Relaxed structures: ZnSiCl6

The Zn and Si atoms of ZnSiCl6 were arranged in different patterns on the sites that they share. All patterns used one cell of 24 atoms with 6 of these sites, and the atoms and the lattice relaxed.

ZnSiCl6 (P3), unstable to distortion according to a learned potential, relaxed in PBE (VASP):
{"group": "P3", "cell": {"a": 6.204, "c": 17.215}, "sites": [["Cl", "3d", 0.0265, 0.3716, 0.7275], ["Cl", "3d", 0.0422, 0.6797, 0.5799], ["Cl", "3d", 0.0558, 0.3429, 0.1178], ["Cl", "3d", 0.3583, 0.0458, 0.4187], ["Cl", "3d", 0.3592, 0.3436, 0.8989], ["Cl", "3d", 0.3771, 0.3583, 0.2721], ["Si", "1b", "1/3", "2/3", 0.1622], ["Si", "1b", "1/3", "2/3", 0.6539], ["Si", "1c", "2/3", "1/3", 0.3437], ["Zn", "1a", 0, 0, 0.4994], ["Zn", "1a", 0, 0, 0.8845], ["Zn", "1c", "2/3", "1/3", 0.8144]]}

ZnSiCl6 (P-3), unstable to distortion according to a learned potential, relaxed in PBE (VASP):
{"group": "P-3", "cell": {"a": 6.21, "c": 18.249}, "sites": [["Cl", "6g", 0.0002, 0.6668, 0.9246], ["Cl", "6g", 0.0089, 0.6165, 0.2862], ["Cl", "6g", 0.0306, 0.3171, 0.4316], ["Si", "1b", 0, 0, 0.5], ["Si", "2d", "1/3", "2/3", 0.3292], ["Zn", "1a", 0, 0, 0], ["Zn", "2d", "1/3", "2/3", 0.0002]]}
